Crystal record: ScPS2Se2 (P1)

ScPS2Se2 was built from InPS2Se2 (P1) by replacing In by Sc.

The geometry is from PBEsol (our DFT code, 420 eV cutoff). Single-point runs followed with G0W0@r2SCAN (VASP). Values from the machine-learned potential PET-OMat-S follow a separate relaxation.

Computing times, on virtual CPUs of a shared AMD EPYC server
Method | k-points | One run
PBEsol (our DFT code) | 6×6×6 | 78 s on 1 CPU
r2SCAN (our DFT code) | 6×6×6 | 52 s on 1 CPU
TASK (GPAW) | 6×6×6 | not given
DD-r2SCANH (our DFT code) | 3×3×3 | 78 s on 1 CPU
HSE06 (our DFT code) | 3×3×3 | 70 s on 1 CPU
HSE06 (VASP) | 3×3×3 | not given
G0W0@r2SCAN (VASP) | 4×4×6 | not given
evGW0@r2SCAN (VASP) | 3×3×4 | not given
PET-OMat-S | n/a | under 1 s on 1 CPU
One run is the wall time to compute the 6-atom cell from scratch, at fixed geometry with those k-points, plus any analysis of its bands, orbitals and charges, which differs between methods. One run of DD-r2SCANH (our DFT code) leaves out the run for its permittivity. Semilocal runs correct the energies, forces and stresses of HSE06 (our DFT code) and HSE06 (VASP) for a coarse k-mesh, and a single run's time leaves them out.

An atom moved by 1.4 Å as the cell relaxed, so its bonds may not be those that it was built with. The cell's proportions changed by 100% as it relaxed. The relaxed crystal lies within 0.1 Å of the higher symmetry C2. In a test of crystals so near a higher symmetry, about one in twenty had stopped over 1 meV per atom short of its minimum. The G0W0@r2SCAN gap is rough, as its basis and k-mesh aren't fully converged. The formation energy's elemental references include orthorhombic P and the S8 molecule.

Property | Method and value
Band gap (eV) | PBEsol gives 0.84, G0W0@r2SCAN gives 2.20
Formation energy (eV/atom) | PBEsol gives −0.770, PET-OMat-S gives −0.754
Volume per atom (Å³) | PBEsol gives 23.84, PET-OMat-S gives 25.94
Bulk modulus (GPa) | PBEsol gives 28, PET-OMat-S gives 23

In PBEsol the gap is direct; the valence edge is mainly Se p and S p; the conduction edge is mainly Sc d and P s. The self-consistent evGW0@r2SCAN in the program VASP gives a band gap of 2.42 eV.

At 0 K, PBEsol finds no imaginary vibration at the zone centre, though PET-OMat-S finds it unstable, with imaginary vibration in a supercell of 48 atoms (down to 31i cm⁻¹).

The crystal is triclinic (P1). Its primitive cell in fractional coordinates:
a, b, c = 7.537, 6.307, 5.486 Å; α, β, γ = 118.54°, 133.34°, 89.99°
P 0.7773 0.2871 0.5841
S 0.1418 0.2914 0.0114
S 0.723 0.2827 0.1633
Se 0.4261 0.8784 0.1759
Se 0.8307 0.6959 0.9855
Sc 0.8693 0.7862 0.5799